Relaxed structures: GaAlN2

One point defect at a time was put into GaAlN2: N vacancy (site 5 of 6); Al vacancy (site 1 of 3); Cu interstitial. The perfect cell has 36 atoms. Its lattice was held, and the atoms relaxed.

A neutral N vacancy (site 5 of 6) in GaAlN2 (Cm), 36-atom cell, spin-polarized, relaxed in PBE (VASP):
35
Lattice="-1.9139 0 7.2742 5.8265 -4.7594 -0.0274 5.8265 4.7594 -0.0274" pbc="T T T"
Ga 9.046 -1.586 0.239
Ga 3.162 0.008 0.413
Ga 8.988 1.579 0.386
Ga 6.245 3.173 0.722
Ga 6.261 -3.185 0.811
Ga 6.261 0.012 0.811
N 6.121 -1.586 1.95
N 0.304 -0.005 1.995
N 6.131 1.592 1.968
N 3.457 3.173 2.286
N 3.465 -3.177 2.355
N 3.465 0.004 2.355
Al 4.418 -1.586 2.824
Al 10.241 -0.017 2.779
Al 4.414 1.604 2.807
Al 7.581 -1.586 3.172
Al 1.754 -0.01 3.226
Al 7.58 1.597 3.199
N 1.675 -1.586 4.304
N 7.492 -0.004 4.261
N 1.665 1.59 4.289
N 4.703 -1.586 4.7
N -1.139 -0.025 4.725
N 4.688 1.611 4.698
Ga 5.732 -3.178 5.199
Ga 5.732 0.005 5.199
Ga 5.752 3.173 5.218
Al 3.04 -1.586 5.633
Al 8.853 0.008 5.595
Al 3.026 1.579 5.623
N 2.949 -3.19 6.69
N 2.949 0.017 6.69
N 6.051 0.017 7.124
N 0.3 -1.586 7.159
N 0.225 1.569 7.151

A neutral Al vacancy (site 1 of 3) in GaAlN2 (Cm), 36-atom cell, spin-polarized, relaxed in PBE (VASP):
35
Lattice="-1.9139 0 7.2742 5.8265 -4.7594 -0.0274 5.8265 4.7594 -0.0274" pbc="T T T"
Ga 8.971 -1.581 0.368
Ga 3.16 0 0.39
Ga 8.971 1.581 0.368
Ga 6.264 -3.185 0.798
Ga 6.249 0 0.797
Ga 6.264 3.185 0.798
N 6.133 -1.586 1.952
N 0.297 0 1.973
N 6.133 1.586 1.952
N 3.455 -3.167 2.342
N 3.455 0 2.339
N 3.455 3.167 2.342
Al 4.422 -1.584 2.813
Al 10.212 0 2.762
Al 4.422 1.584 2.813
Al 7.591 -1.609 3.196
Al 1.734 0 3.23
Al 7.591 1.609 3.196
N 7.346 0 4.114
N 1.677 -1.585 4.29
N 1.677 1.585 4.29
N -0.907 0 4.601
N 4.712 -1.584 4.685
N 4.712 1.584 4.685
Ga 5.74 -3.151 5.212
Ga 5.755 0 5.199
Ga 5.74 3.151 5.212
Al 3.054 -1.571 5.589
Al 3.054 1.571 5.589
N 2.947 0 6.675
N 2.93 -2.974 6.812
N 2.93 2.974 6.812
N 6.062 0 7.125
N 0.228 -1.582 7.159
N 0.228 1.582 7.159

A neutral Cu interstitial in GaAlN2 (Cm), 36-atom cell, relaxed in PBE (VASP):
37
Lattice="-1.9139 0 7.2742 5.8265 -4.7594 -0.0274 5.8265 4.7594 -0.0274" pbc="T T T"
Ga 8.934 -1.573 0.403
Ga 3.15 0 0.41
Ga 8.934 1.573 0.403
Cu 10.659 0 0.471
Ga 6.357 -3.047 0.812
Ga 6.188 0 0.802
Ga 6.357 3.047 0.812
N 6.097 -1.563 1.985
N 0.36 0 2.015
N 6.097 1.563 1.985
N 3.402 -3.135 2.414
N 3.453 0 2.35
N 3.402 3.135 2.414
Al 4.386 -1.581 2.839
Al 10.202 0 2.8
Al 4.386 1.581 2.839
Al 7.536 -1.6 3.236
Al 7.536 1.6 3.236
Al 1.759 0 3.253
N 1.648 -1.575 4.31
N 7.456 0 4.253
N 1.648 1.575 4.31
N 4.709 -1.575 4.688
N -1.085 0 4.692
N 4.709 1.575 4.688
Ga 5.729 -3.163 5.195
Ga 5.721 0 5.206
Ga 5.729 3.163 5.195
Al 8.891 0 5.434
Al 3.042 -1.56 5.597
Al 3.042 1.56 5.597
N 2.998 -3.135 6.586
N 2.998 3.135 6.586
N 2.906 0 6.674
N 0.264 -1.595 7.149
N 5.957 0 7.127
N 0.264 1.595 7.149
